Crystal record: TiMo3S5Te3 (P3m1)

This crystal was modelled from WMo3S5Te3 (P3m1; itself made from MoS2 by substitution) by replacing W by Ti.

How was it computed?
The geometry is from rev-vdW-DF2 (VASP, 450 eV cutoff) under symmetry constraints.

Computing times, on virtual CPUs of a shared server
Method | k-points | One run
rev-vdW-DF2 (VASP) | 11×11×1 | 2.5 min on 16 CPUs
One run is the wall time to compute the 12-atom cell from scratch, at fixed geometry with those k-points, plus any analysis of its bands, orbitals and charges, which differs between methods.

The density of states is a broadened average over interpolated bands, and can be 20% or more from the value at the Fermi level itself. The formation energy's elemental references include the S8 molecule. The spins were started parallel, and another order may lie lower.

Where are the atoms?
data_TiMo3S5Te3
_symmetry_space_group_name_H-M 'P3m1'
_symmetry_Int_Tables_number 156
_cell_length_a 3.274
_cell_length_b 3.274
_cell_length_c 26.402
_cell_angle_alpha 90
_cell_angle_beta 90
_cell_angle_gamma 120
loop_
_atom_site_label
_atom_site_fract_x
_atom_site_fract_y
_atom_site_fract_z
S1 0.3333 0.6667 0.8297
S2 0.3333 0.6667 0.9459
S3 0.6667 0.3333 0.1761
S4 0.6667 0.3333 0.0601
S5 0.3333 0.6667 0.428
Mo1 0.6667 0.3333 0.8878
Mo2 0.6667 0.3333 0.3711
Mo3 0.3333 0.6667 0.1181
Te1 0.6667 0.3333 0.7062
Te2 0.6667 0.3333 0.5509
Te3 0.3333 0.6667 0.2974
Ti1 0.3333 0.6667 0.6287

What does the calculation predict?
Property | rev-vdW-DF2
Formation energy (eV/atom) | −0.743
Spin moment per atom (μB) | 0.03
Volume per atom (Å³) | 20.43
Density of states within 0.4 eV of E_F (states/eV per atom) | 0.33

It has no band gap in rev-vdW-DF2, and the states at the Fermi level are mainly Ti d and Te p.